Relaxed structures: MoReS4

Sheets with different numbers of (100) layers were taken from layered MoReS4, stacked as in the bulk. Indices refer to the conventional cell of the ordered crystal (Pmma). On the hexagonal axes of the simpler crystal in which Mo and Re aren't told apart, (100) is of the type {0001}. Each sheet stands free in vacuum, and its atoms and in-plane lattice relaxed.

MoReS4 (Pmma), relaxed in rev-vdW-DF2 (CP2K):
{"group": "Pmma", "cell": {"a": 12.26, "b": 3.135, "c": 5.495}, "sites": [["Mo", "2e", 0.25, 0, 0.3155], ["Re", "2f", 0.25, 0.5, 0.854], ["S", "4i", 0.1261, 0, 0.6673], ["S", "4j", 0.1162, 0.5, 0.1669]]}

A sheet of MoReS4 (Pmma), 1 layer, relaxed in rev-vdW-DF2 (CP2K):
6
Lattice="3.1218 0 0 0 5.5196 0 0 0 16.2771" pbc="T T F"
S 1.561 4.596 6.486
S 0 1.836 6.63
Re 1.561 0.783 8.139
Mo 0 3.787 8.139
S 0 1.836 9.647
S 1.561 4.596 9.791

A sheet of MoReS4 (Pmma), 2 layers, relaxed in rev-vdW-DF2 (CP2K):
12
Lattice="3.129 0 0 0 5.5036 0 0 0 22.3077" pbc="T T F"
S 1.565 4.593 6.44
S 0 1.834 6.576
Re 1.565 0.8 8.09
Mo 0 3.779 8.084
S 0 1.84 9.606
S 1.565 4.589 9.733
S 1.565 0.914 12.575
S 0 3.664 12.702
Mo 0 1.725 14.224
Re 1.565 4.704 14.218
S 0 3.669 15.732
S 1.565 0.91 15.868
